Tetragonal Zr4MnPd3 from first principles

This crystal was built from Ti4MnCu3 (P4/mmm) by replacing Cu by Pd, then replacing Ti by Zr.

How was it computed?
r2SCAN: meta-GGA DFT, gave the structure
HISS: hybrid DFT, relaxed for itself
PBEsol: plane-wave DFT, relaxed for itself
PET-OMat-S: machine-learned potential, relaxed for itself

Computing times, on virtual CPUs of a shared AMD EPYC server
Method | k-points | One run
r2SCAN | 12×12×3 | 60 s on 1 CPU
PBEsol | 12×12×3 | 60 s on 1 CPU
r2SCAN+rVV10 | 12×12×3 | 47 s on 1 CPU
HISS | 10×10×3 | 66 s on 8 CPUs
PET-OMat-S | n/a | under 1 s on 1 CPU
One run is the wall time to compute the 8-atom cell from scratch, at fixed geometry with those k-points, plus any analysis of its bands, orbitals and charges, which differs between methods.

r2SCAN: This metal's shear constants change too much with the k-mesh or smearing to give. The properties listed below are for a state with no moment on Mn. The formation energy's elemental references include antiferromagnetic fcc Mn. HISS tends to make a metal's bands too wide and its moments too large, so a GGA is often nearer to measurement. HISS is a doubly range-separated hybrid on PBE, with exact exchange only at middle range. The density of states is a broadened average over interpolated bands, and can be 20% or more from the value at the Fermi level itself.

What does the calculation predict?
Property | r2SCAN | HISS | PBEsol | PET-OMat-S
Formation energy (eV/atom) | −0.460 | n/a | −0.508 | −0.514
Volume per atom (Å³) | 17.89 | 17.99 | 17.32 | 18.05
Bulk modulus (GPa) | 150 | n/a | 154 | 134
Density of states at E_F (states/eV per atom) | 0.87 | 0.61 | 0.90 | n/a
Shear modulus (GPa) | n/a | n/a | 31 | 26
Debye temperature from elasticity (K) | n/a | n/a | 242 | 225

It has no band gap in r2SCAN, and the states at the Fermi level are mainly Zr d. It has none in HISS either.

What is known of its stability?
At 0 K, PBEsol finds no imaginary vibration at the zone centre.

Where are the atoms?
The crystal is tetragonal, P4/mmm (No. 123), with a = 3.231 Å, c = 13.710 Å. Its sites are Zr 2g (0, 0, 0.1123), 2g (0, 0, 0.3703); Mn 1c (1/2, 1/2, 0); Pd 1d (1/2, 1/2, 1/2), 2h (1/2, 1/2, 0.2390).